Computed properties of Cd6Mg5HgS6Te6 (P31m)

This crystal was built from CdHgSTe (P3m1; itself made from CdS by substitution) by replacing 83.3% of the Hg by Mg in an ordered pattern.

Structure relaxed by r2SCAN in the program VASP. Also run on that structure: the hybrid HSE06 (VASP). Relaxed separately: PBEsol (VASP).

Computing times, on virtual CPUs of a shared server
Method | k-points | One run
r2SCAN (VASP) | 3×3×2 | not given
r2SCAN (GPAW) | 3×3×2 | 31 min on 8 CPUs
PBEsol (VASP) | 3×3×2 | not given
r2SCAN+D4 (VASP) | 3×3×2 | not given
HSE06 (VASP) | 2×2×1 | not given
One run is the wall time to compute the 24-atom cell from scratch, at fixed geometry with those k-points, plus any analysis of its bands, orbitals and charges, which differs between methods.

Spin-orbit coupling is left out of the properties listed below, though the crystal holds Hg and Te. The formation energy's elemental references include the S8 molecule.

data_Cd6Mg5HgS6Te6
_symmetry_space_group_name_H-M 'P31m'
_symmetry_Int_Tables_number 157
_cell_length_a 7.552
_cell_length_b 7.552
_cell_length_c 14.258
_cell_angle_alpha 90
_cell_angle_beta 90
_cell_angle_gamma 120
loop_
_atom_site_label
_atom_site_fract_x
_atom_site_fract_y
_atom_site_fract_z
S1 0.3333 0.6667 0.5458
S2 0 0 0.5476
S3 0 0.6564 0.3181
Cd1 0.3333 0.6667 0.724
Cd2 0 0 0.7262
Cd3 0 0.6686 0.4969
Te1 0 0.6654 0.807
Te2 0.3333 0.6667 0.0814
Te3 0 0 0.0662
Mg1 0 0.657 0.0028
Mg2 0.3333 0.6667 0.2794
Hg1 0 0 0.262

Property | r2SCAN | HSE06 | PBEsol
Band gap (eV) | 0.88 | 1.28 | 0.44
Formation energy (eV/atom) | −0.834 | n/a | −0.646
Volume per atom (Å³) | 29.34 | n/a | 28.73
Harmonic-mean electron mass (m_e) | 0.196 | n/a | 0.136

In r2SCAN the gap is direct in this ordered cell; the valence edge is mainly Te p.

At 0 K, the machine-learned potential PET-OMat-S+D3(BJ) finds no imaginary vibration at the zone centre. Its r2SCAN energy of mixing from CdHgSTe and CdMgSTe in the P3m1 structure is +15 meV/atom.